Relaxed structures: VO2

The amount of W in VO2 was varied, by putting it in place of one V atom in cells of 24 and 12 atoms. In each cell the atoms and the lattice relaxed.

W substituting for V in VO2 (P42/mnm), 12.5% W, spin-polarized, relaxed in LDA (VASP):
{"group": "Immm", "cell": {"a": 6.431, "b": 6.496, "c": 10.972}, "sites": [["O", "4e", 0.1993, 0.5, 0.5], ["O", "4f", 0.2026, 0.5, 0], ["O", "8l", 0, 0.2043, 0.1268], ["O", "8l", 0, 0.2081, 0.3774], ["O", "8m", 0.2079, 0.5, 0.2517], ["V", "2c", 0, 0, 0.5], ["V", "4i", 0, 0, 0.2653], ["V", "4j", 0, 0.5, 0.1253], ["V", "4j", 0, 0.5, 0.3667], ["W", "2a", 0, 0, 0]]}

W substituting for V in VO2 (P42/mnm), 25% W, relaxed in LDA (VASP):
{"group": "Immm", "cell": {"a": 5.467, "b": 6.499, "c": 6.573}, "sites": [["O", "4g", 0, 0.2981, 0], ["O", "4h", 0, 0.2082, 0.5], ["O", "8m", 0.247, 0.5, 0.2898], ["V", "2b", 0, 0.5, 0.5], ["V", "4f", 0.2379, 0, 0.5], ["W", "2a", 0, 0, 0]]}
